Relaxed structures: CoNi3

In CoNi3, every Ni atom was replaced by Cu, Zn or Au. Each began in the structure of CoNi3, and the atoms and the lattice relaxed within its symmetry.

CoCu3 (I4/mmm), spin-polarized, relaxed in LDA (our DFT code):
{"group": "I4/mmm", "cell": {"a": 3.531, "c": 6.849}, "sites": [["Co", "2a", 0, 0, 0], ["Cu", "2b", 0, 0, 0.5], ["Cu", "4d", 0, 0.5, 0.25]]}

CoZn3 (I4/mmm), relaxed in LDA (our DFT code):
{"group": "I4/mmm", "cell": {"a": 3.523, "c": 7.626}, "sites": [["Co", "2a", 0, 0, 0], ["Zn", "2b", 0, 0, 0.5], ["Zn", "4d", 0, 0.5, 0.25]]}

CoZn3 (I4/mmm), relaxed in r2SCAN (our DFT code):
{"group": "I4/mmm", "cell": {"a": 3.574, "c": 7.789}, "sites": [["Co", "2a", 0, 0, 0], ["Zn", "2b", 0, 0, 0.5], ["Zn", "4d", 0, 0.5, 0.25]]}

CoAu3 (I4/mmm), spin-polarized, not the ground state, relaxed in LDA (our DFT code):
{"group": "I4/mmm", "cell": {"a": 3.95, "c": 7.748}, "sites": [["Au", "2b", 0, 0, 0.5], ["Au", "4d", 0, 0.5, 0.25], ["Co", "2a", 0, 0, 0]]}

CoAu3 (I4/mmm), spin-polarized, not the ground state, relaxed in r2SCAN (our DFT code):
{"group": "I4/mmm", "cell": {"a": 4.006, "c": 8.09}, "sites": [["Au", "2b", 0, 0, 0.5], ["Au", "4d", 0, 0.5, 0.25], ["Co", "2a", 0, 0, 0]]}

CoZn3 (I4/mmm), held on the lattice of CoNi3, spin-polarized, relaxed in PBEsol (VASP):
{"group": "I4/mmm", "cell": {"a": 3.451, "c": 6.965}, "sites": [["Co", "2a", 0, 0, 0], ["Zn", "2b", 0, 0, 0.5], ["Zn", "4d", 0, 0.5, 0.25]]}

CoZn3 (I4/mmm), held on the lattice of CoNi3, spin-polarized, relaxed in LDA (our DFT code):
{"group": "I4/mmm", "cell": {"a": 3.416, "c": 6.88}, "sites": [["Co", "2a", 0, 0, 0], ["Zn", "2b", 0, 0, 0.5], ["Zn", "4d", 0, 0.5, 0.25]]}

CoZn3 (I4/mmm), held on the lattice of CoNi3, spin-polarized, relaxed in r2SCAN (our DFT code) (doubtful):
{"group": "I4/mmm", "cell": {"a": 3.467, "c": 7.019}, "sites": [["Co", "2a", 0, 0, 0], ["Zn", "2b", 0, 0, 0.5], ["Zn", "4d", 0, 0.5, 0.25]]}
